Relaxed structures: SrPb2Te3

In SrPb2Te3, a fraction x of the Te atoms was replaced by Se. Every composition used one cell of 12 atoms with 6 of these sites, and the atoms and the lattice relaxed.

SrPb2Te3 (C2/m), relaxed in HSE06:
{"group": "C2/m", "cell": {"a": 8.063, "b": 4.656, "c": 11.43, "beta": 90.01}, "sites": [["Pb", "4i", 0.1666, 0.5, 0.6633], ["Sr", "2a", 0, 0, 0], ["Te", "2c", 0, 0, 0.5], ["Te", "4i", 0.1667, 0.5, 0.1722]]}

SrPb2Te3 (C2/m), relaxed in PBEsol:
{"group": "C2/m", "cell": {"a": 7.964, "b": 4.599, "c": 11.301, "beta": 90.02}, "sites": [["Pb", "4i", 0.1665, 0.5, 0.6633], ["Sr", "2a", 0, 0, 0], ["Te", "2c", 0, 0, 0.5], ["Te", "4i", 0.1668, 0.5, 0.1721]]}

SrPb2Te3 (C2/m), relaxed in r2SCAN:
{"group": "C2/m", "cell": {"a": 8.083, "b": 4.667, "c": 11.452, "beta": 90.01}, "sites": [["Pb", "4i", 0.1666, 0.5, 0.6633], ["Sr", "2a", 0, 0, 0], ["Te", "2c", 0, 0, 0.5], ["Te", "4i", 0.1667, 0.5, 0.1718]]}

SrPb2Te3 (started in C2/m), relaxed in HISS:
{"group": "P-3m1", "cell": {"a": 4.646, "c": 11.409}, "sites": [["Pb", "2d", "1/3", "2/3", 0.337], ["Sr", "1a", 0, 0, 0], ["Te", "1b", 0, 0, 0.5], ["Te", "2d", "1/3", "2/3", 0.8272]]}

SrPb2Te2Se (C2/m), relaxed in PBEsol:
{"group": "C2/m", "cell": {"a": 23.497, "b": 4.512, "c": 7.813, "beta": 109.39}, "sites": [["Pb", "4i", 0.1613, 0, 0.845], ["Pb", "4i", 0.1678, 0.5, 0.3171], ["Se", "4i", 0.0801, 0.5, 0.9147], ["Sr", "2a", 0, 0, 0], ["Sr", "2d", 0, 0.5, 0.5], ["Te", "4i", 0.087, 0, 0.4189], ["Te", "4i", 0.2442, 0.5, 0.7466]]}

SrPb2Te2Se (C2/m), relaxed in r2SCAN:
{"group": "C2/m", "cell": {"a": 23.814, "b": 4.575, "c": 7.919, "beta": 109.37}, "sites": [["Pb", "4i", 0.1614, 0, 0.8438], ["Pb", "4i", 0.1678, 0.5, 0.3187], ["Se", "4i", 0.0802, 0.5, 0.9147], ["Sr", "2a", 0, 0, 0], ["Sr", "2d", 0, 0.5, 0.5], ["Te", "4i", 0.0866, 0, 0.4186], ["Te", "4i", 0.2448, 0.5, 0.7476]]}

SrPb2Te2Se (C2/m), relaxed in HISS:
{"group": "C2/m", "cell": {"a": 23.726, "b": 4.554, "c": 7.891, "beta": 109.4}, "sites": [["Pb", "4i", 0.1617, 0, 0.8434], ["Pb", "4i", 0.1679, 0.5, 0.3201], ["Se", "4i", 0.0809, 0.5, 0.9154], ["Sr", "2a", 0, 0, 0], ["Sr", "2d", 0, 0.5, 0.5], ["Te", "4i", 0.087, 0, 0.419], ["Te", "4i", 0.2451, 0.5, 0.7476]]}

Sr2Pb4Te3Se3 (C2/m), relaxed in PBEsol:
{"group": "C2/m", "cell": {"a": 23.207, "b": 4.475, "c": 7.786, "beta": 109.54}, "sites": [["Pb", "4i", 0.0808, 0, 0.7414], ["Pb", "4i", 0.0833, 0.5, 0.2561], ["Se", "2d", 0, 0.5, 0.5], ["Se", "4i", 0.1628, 0.5, 0.9903], ["Sr", "4i", 0.2439, 0, 0.2199], ["Te", "2a", 0, 0, 0], ["Te", "4i", 0.169, 0, 0.5066]]}

Sr2Pb4Te3Se3 (C2/m), relaxed in r2SCAN:
{"group": "C2/m", "cell": {"a": 23.522, "b": 4.534, "c": 7.892, "beta": 109.56}, "sites": [["Pb", "4i", 0.081, 0, 0.7424], ["Pb", "4i", 0.0829, 0.5, 0.2564], ["Se", "2d", 0, 0.5, 0.5], ["Se", "4i", 0.1636, 0.5, 0.9913], ["Sr", "4i", 0.2442, 0, 0.221], ["Te", "2a", 0, 0, 0], ["Te", "4i", 0.1683, 0, 0.5056]]}

Sr2Pb4Te3Se3 (C2/m), relaxed in HISS:
{"group": "C2/m", "cell": {"a": 23.439, "b": 4.514, "c": 7.86, "beta": 109.53}, "sites": [["Pb", "4i", 0.081, 0, 0.7425], ["Pb", "4i", 0.0828, 0.5, 0.2564], ["Se", "2d", 0, 0.5, 0.5], ["Se", "4i", 0.1631, 0.5, 0.9909], ["Sr", "4i", 0.2443, 0, 0.2211], ["Te", "2a", 0, 0, 0], ["Te", "4i", 0.1679, 0, 0.5051]]}

Sr2Pb4TeSe5 (C2/m), relaxed in PBEsol:
{"group": "C2/m", "cell": {"a": 22.816, "b": 4.385, "c": 7.593, "beta": 109.4}, "sites": [["Pb", "4i", 0.0842, 0, 0.4273], ["Pb", "4i", 0.0874, 0.5, 0.9113], ["Se", "2d", 0, 0.5, 0.5], ["Se", "4i", 0.1653, 0.5, 0.334], ["Se", "4i", 0.1703, 0, 0.8352], ["Sr", "4i", 0.2484, 0, 0.2527], ["Te", "2a", 0, 0, 0]]}

Sr2Pb4TeSe5 (C2/m), relaxed in r2SCAN:
{"group": "C2/m", "cell": {"a": 23.096, "b": 4.44, "c": 7.689, "beta": 109.41}, "sites": [["Pb", "4i", 0.0842, 0.5, 0.9269], ["Pb", "4i", 0.0873, 0, 0.4114], ["Se", "2a", 0, 0, 0], ["Se", "4i", 0.1657, 0, 0.8343], ["Se", "4i", 0.1701, 0.5, 0.335], ["Sr", "4i", 0.2485, 0.5, 0.7524], ["Te", "2d", 0, 0.5, 0.5]]}

Sr2Pb4TeSe5 (C2/m), relaxed in HISS:
{"group": "C2/m", "cell": {"a": 23.017, "b": 4.422, "c": 7.662, "beta": 109.43}, "sites": [["Pb", "4i", 0.0841, 0.5, 0.9262], ["Pb", "4i", 0.0871, 0, 0.4113], ["Se", "2a", 0, 0, 0], ["Se", "4i", 0.1652, 0, 0.8337], ["Se", "4i", 0.1695, 0.5, 0.3345], ["Sr", "4i", 0.2485, 0.5, 0.7524], ["Te", "2d", 0, 0.5, 0.5]]}

SrPb2Se3 (C2/m), relaxed in HSE06:
{"group": "C2/m", "cell": {"a": 7.608, "b": 4.393, "c": 10.776, "beta": 90.01}, "sites": [["Pb", "4i", 0.1666, 0.5, 0.6648], ["Se", "2c", 0, 0, 0.5], ["Se", "4i", 0.1667, 0.5, 0.168], ["Sr", "2a", 0, 0, 0]]}

SrPb2Se3 (C2/m), relaxed in PBEsol:
{"group": "C2/m", "cell": {"a": 7.523, "b": 4.345, "c": 10.656, "beta": 90.01}, "sites": [["Pb", "4i", 0.1666, 0.5, 0.6648], ["Se", "2c", 0, 0, 0.5], ["Se", "4i", 0.1667, 0.5, 0.1676], ["Sr", "2a", 0, 0, 0]]}

SrPb2Se3 (C2/m), relaxed in r2SCAN:
{"group": "C2/m", "cell": {"a": 7.616, "b": 4.398, "c": 10.78, "beta": 90.01}, "sites": [["Pb", "4i", 0.1666, 0.5, 0.6648], ["Se", "2c", 0, 0, 0.5], ["Se", "4i", 0.1667, 0.5, 0.1676], ["Sr", "2a", 0, 0, 0]]}

SrPb2Se3 (started in C2/m), relaxed in HISS:
{"group": "P-3m1", "cell": {"a": 4.381, "c": 10.747}, "sites": [["Pb", "2d", "1/3", "2/3", 0.6646], ["Se", "1b", 0, 0, 0.5], ["Se", "2d", "1/3", "2/3", 0.1685], ["Sr", "1a", 0, 0, 0]]}
